Crystal record: YFe4P2 (P42/mnm)

The starting structure is that of YNi4P2 (P42/mnm), with Ni replaced by Fe.

Method
VASP relaxed the atoms and the lattice in PBE, with PBE PAW potentials (P, Fe_pv, Y_sv), a 520 eV cutoff, Gaussian smearing of 0.1 eV and 4×4×7 k-points along the computed cell's own vectors. The spins are collinear and spin–orbit coupling is left out, so no moment has an orbital part. An atom's moment is the part within a sphere round it, so the atoms' moments needn't add up to the cell's. In a test, such moments on V to Ni lay typically 0.2 to 0.4 μB from measured ordered moments. In a test, a search of spin orders like the one below ended with antiparallel spins for three in four known antiferromagnets, and with parallel ones for seven in eight ferromagnets.

Computing times, on virtual CPUs of a shared server
Method | k-points | Work | Runs | Total CPU time
PBE (VASP) | 4×4×7 | 1 cell of 14 atoms, relaxed | 5 | 13 h
A total includes any relaxation, mostly from another method's geometry, and further runs for band edges, spin states, other properties or references, whose cells and meshes can differ.

The PBE formation energy is against the pure elements, each relaxed by the same method, and has no fitted corrections. In a test on known compounds, such values lay typically 0.05 eV per atom from measured enthalpies, and over 0.18 in one case of ten. It doesn't show whether the crystal is stable against other compounds.

Structure
The crystal is tetragonal (P42/mnm). Its 14-atom cell in JSON:
{"lattice_angstrom": [[7.0183, 0.0, 0.0], [0.0, 7.0183, 0.0], [0.0, 0.0, 3.6085]], "species": ["P", "P", "P", "P", "Fe", "Fe", "Fe", "Fe", "Fe", "Fe", "Fe", "Fe", "Y", "Y"], "fractional": [[0.7205, 0.2795, 0.5], [0.2795, 0.7205, 0.5], [0.7795, 0.7795, 0.0], [0.2205, 0.2205, 0.0], [0.419, 0.156, 0.5], [0.581, 0.844, 0.5], [0.081, 0.656, 0.0], [0.919, 0.344, 0.0], [0.156, 0.419, 0.5], [0.844, 0.581, 0.5], [0.656, 0.081, 0.0], [0.344, 0.919, 0.0], [0.0, 0.0, 0.5], [0.5, 0.5, 0.0]]}

Spin moments in μB, in the same order of atoms:
PBE: −0.03 −0.03 −0.03 −0.03 0.94 0.94 0.94 0.94 0.94 0.94 0.94 0.94 −0.12 −0.12

Results
Net spin moment of the 14-atom cell: PBE gives 6.97 μB
Formation energy: PBE gives −0.701 eV/atom
Volume: PBE gives 12.70 Å³ per atom

In PBE the state given has parallel spins, and no gap or one of under 0.1 eV. Its spins started with sizes of 3 μB on Fe. The crystal was first relaxed from a start with parallel spins, and two other patterns of signs were then tried at that geometry. The first state is the one given. The nearest other had antiparallel spins that cancel, and lay 9 meV per atom of Fe above it. So small a difference leaves the true order open. The relaxation kept the symmetry of the atoms and their starting spins. Any distortions of under 0.02 Å were then averaged out.